Crystal record: Ca2SnS3O (Pmc21)

This crystal was built from Ca2SnO4 (Pbam) by replacing 75% of the O by S in an ordered pattern.

Method
Structure relaxed by HSE06 in the program VASP. Relaxed separately: r2SCAN (VASP) and the machine-learned potential MACE-MPA-0.

Computing times, on virtual CPUs of a shared Intel Xeon server
Method | k-points | One run
HSE06 (VASP) | 2×2×4 | 11 min on 16 CPUs
r2SCAN (VASP) | 4×3×8 | 4.4 min on 4 CPUs
MACE-MPA-0 | n/a | under 1 s on 1 CPU
One run is the wall time to compute the 14-atom cell from scratch, at fixed geometry with those k-points, plus any analysis of its bands, orbitals and charges, which differs between methods. Semilocal runs correct the energies, forces and stresses of HSE06 (VASP) for a coarse k-mesh, and a single run's time leaves them out.

A machine-learned potential finds that this structure, once disturbed, distorts and gains at least 77 meV per atom. The formation energy's elemental references include the S8 molecule. The HSE06 k-mesh is coarse, which can put its gap about 0.1 eV off.

Structure
{"space_group": "Pmc21 (No. 26)", "abc_angstrom": [3.709, 6.587, 11.684], "angles": [90, 90, 90], "sites": [["S", "2a", 0, 0.0332, 0.5435], ["O", "2a", 0, 0.4937, 0.4703], ["S", "2b", 0.5, 0.1295, 0.3016], ["S", "2b", 0.5, 0.6106, 0.1978], ["Ca", "2a", 0, 0.1951, 0.8383], ["Ca", "2a", 0, 0.3214, 0.157], ["Sn", "2b", 0.5, 0.2915, 0.4915]]}

Properties
Method | Band gap (eV) | Formation energy (eV/atom) | Volume per atom (Å³) | Harmonic-mean electron mass (m_e)
HSE06 | 1.45 | −1.560 | 20.39 | n/a
r2SCAN | 0.83 | −1.704 | 20.47 | 0.343
MACE-MPA-0 | n/a | −1.525 | 21.19 | n/a

In HSE06 the gap is direct; the valence edge is mainly S p; the conduction edge is mainly Sn s and S p. PBEsol in the program VASP disagrees on the band gap, giving 0.38 eV. Local-orbital LDA in the program SIESTA disagrees on the band gap, giving 0.39 eV.

Stability
At 0 K, MACE-MPA-0 finds it unstable, with imaginary vibration at the zone centre (down to 90i cm⁻¹).